Relaxed structures: Sc3Y2Ga2N7

Hydrostatic pressure was applied to Sc3Y2Ga2N7. The atoms and the lattice relaxed at each pressure.

Sc3Y2Ga2N7 (R3m), at 3 GPa, relaxed in r2SCAN (VASP):
{"group": "R3m", "cell": {"a": 3.221, "c": 54.175}, "sites": [["Ga", "3a", 0, 0, 0.0022], ["Ga", "3a", 0, 0, 0.425], ["N", "3a", 0, 0, 0.07], ["N", "3a", 0, 0, 0.2133], ["N", "3a", 0, 0, 0.3569], ["N", "3a", 0, 0, 0.499], ["N", "3a", 0, 0, 0.6472], ["N", "3a", 0, 0, 0.7795], ["N", "3a", 0, 0, 0.9336], ["Sc", "3a", 0, 0, 0.2909], ["Sc", "3a", 0, 0, 0.7136], ["Sc", "3a", 0, 0, 0.8563], ["Y", "3a", 0, 0, 0.139], ["Y", "3a", 0, 0, 0.5736]]}

Sc3Y2Ga2N7 (R3m), at 3 GPa, relaxed in PBEsol (VASP):
{"group": "R3m", "cell": {"a": 3.204, "c": 53.74}, "sites": [["Ga", "3a", 0, 0, 0.575], ["Ga", "3a", 0, 0, 0.9979], ["N", "3a", 0, 0, 0.0664], ["N", "3a", 0, 0, 0.2204], ["N", "3a", 0, 0, 0.3529], ["N", "3a", 0, 0, 0.5009], ["N", "3a", 0, 0, 0.643], ["N", "3a", 0, 0, 0.7867], ["N", "3a", 0, 0, 0.9302], ["Sc", "3a", 0, 0, 0.1437], ["Sc", "3a", 0, 0, 0.2864], ["Sc", "3a", 0, 0, 0.7091], ["Y", "3a", 0, 0, 0.4264], ["Y", "3a", 0, 0, 0.8609]]}

Sc3Y2Ga2N7 (R3m), at 6 GPa, relaxed in r2SCAN (VASP):
{"group": "R3m", "cell": {"a": 3.206, "c": 53.927}, "sites": [["Ga", "3a", 0, 0, 0.0022], ["Ga", "3a", 0, 0, 0.425], ["N", "3a", 0, 0, 0.07], ["N", "3a", 0, 0, 0.2133], ["N", "3a", 0, 0, 0.3569], ["N", "3a", 0, 0, 0.4991], ["N", "3a", 0, 0, 0.6473], ["N", "3a", 0, 0, 0.7794], ["N", "3a", 0, 0, 0.9336], ["Sc", "3a", 0, 0, 0.291], ["Sc", "3a", 0, 0, 0.7136], ["Sc", "3a", 0, 0, 0.8563], ["Y", "3a", 0, 0, 0.1389], ["Y", "3a", 0, 0, 0.5736]]}

Sc3Y2Ga2N7 (R3m), at 6 GPa, relaxed in PBEsol (VASP):
{"group": "R3m", "cell": {"a": 3.189, "c": 53.489}, "sites": [["Ga", "3a", 0, 0, 0.0021], ["Ga", "3a", 0, 0, 0.425], ["N", "3a", 0, 0, 0.0698], ["N", "3a", 0, 0, 0.2133], ["N", "3a", 0, 0, 0.357], ["N", "3a", 0, 0, 0.4991], ["N", "3a", 0, 0, 0.6471], ["N", "3a", 0, 0, 0.7795], ["N", "3a", 0, 0, 0.9336], ["Sc", "3a", 0, 0, 0.291], ["Sc", "3a", 0, 0, 0.7136], ["Sc", "3a", 0, 0, 0.8563], ["Y", "3a", 0, 0, 0.139], ["Y", "3a", 0, 0, 0.5736]]}

Sc3Y2Ga2N7 (R3m), at 12 GPa, relaxed in r2SCAN (VASP):
{"group": "R3m", "cell": {"a": 3.179, "c": 53.469}, "sites": [["Ga", "3a", 0, 0, 0.5752], ["Ga", "3a", 0, 0, 0.9978], ["N", "3a", 0, 0, 0.0662], ["N", "3a", 0, 0, 0.2207], ["N", "3a", 0, 0, 0.3526], ["N", "3a", 0, 0, 0.5009], ["N", "3a", 0, 0, 0.6432], ["N", "3a", 0, 0, 0.7867], ["N", "3a", 0, 0, 0.9301], ["Sc", "3a", 0, 0, 0.1437], ["Sc", "3a", 0, 0, 0.2865], ["Sc", "3a", 0, 0, 0.7089], ["Y", "3a", 0, 0, 0.4263], ["Y", "3a", 0, 0, 0.8611]]}

Sc3Y2Ga2N7 (R3m), at 12 GPa, relaxed in PBEsol (VASP):
{"group": "R3m", "cell": {"a": 3.162, "c": 53.03}, "sites": [["Ga", "3a", 0, 0, 0.5751], ["Ga", "3a", 0, 0, 0.9978], ["N", "3a", 0, 0, 0.0662], ["N", "3a", 0, 0, 0.2207], ["N", "3a", 0, 0, 0.3528], ["N", "3a", 0, 0, 0.5009], ["N", "3a", 0, 0, 0.6431], ["N", "3a", 0, 0, 0.7868], ["N", "3a", 0, 0, 0.9302], ["Sc", "3a", 0, 0, 0.1437], ["Sc", "3a", 0, 0, 0.2865], ["Sc", "3a", 0, 0, 0.7089], ["Y", "3a", 0, 0, 0.4264], ["Y", "3a", 0, 0, 0.8611]]}
